Ru3PtNi2 (Cmmm)

Ru3PtNi2 was built from Fe3PtNi2 (Cmmm; itself made from NiFe by substitution) by replacing Fe by Ru.

PBEsol: plane-wave DFT (VASP), gave the structure
SevenNet-0: machine-learned potential, relaxed for itself

Computing times, on virtual CPUs of a shared Intel Xeon server
Method | k-points | One run
PBEsol (VASP) | 10×10×10 | 2.7 min on 2 CPUs
SCAN (VASP) | 10×10×10 | 13 min on 2 CPUs
SevenNet-0 | n/a | under 1 s on 1 CPU
One run is the wall time to compute the 6-atom cell from scratch, at fixed geometry with those k-points, plus any analysis of its bands, orbitals and charges, which differs between methods.

The properties listed below are for a state with no moment on Ni. The density of states is a broadened average over interpolated bands, and can be 20% or more from the value at the Fermi level itself.

The crystal is orthorhombic (Cmmm). Its primitive cell in JSON:
{"lattice_angstrom": [[0.0, 1.8463, -5.5039], [0.0, 1.8463, 5.5039], [3.7603, 0.0, 0.0]], "species": ["Ru", "Ru", "Ru", "Ni", "Ni", "Pt"], "fractional": [[0.6722, 0.3278, 0.0], [0.3278, 0.6722, 0.0], [0.0, 0.0, 0.0], [0.1671, 0.8329, 0.5], [0.8329, 0.1671, 0.5], [0.5, 0.5, 0.5]]}

Property | Method and value
Formation energy (eV/atom) | PBEsol gives 0.148, SevenNet-0 gives 0.106
Volume per atom (Å³) | PBEsol gives 12.74, SevenNet-0 gives 13.25
Bulk modulus (GPa) | SevenNet-0 gives 232
Density of states at E_F (states/eV per atom) | PBEsol gives 1.63

It has no band gap in PBEsol, and the states at the Fermi level are mainly Ru d and Ni d.

At 0 K, SevenNet-0 finds it unstable, with imaginary vibration in a supercell of 48 atoms (down to 66i cm⁻¹). In PBEsol it is unstable against its elements.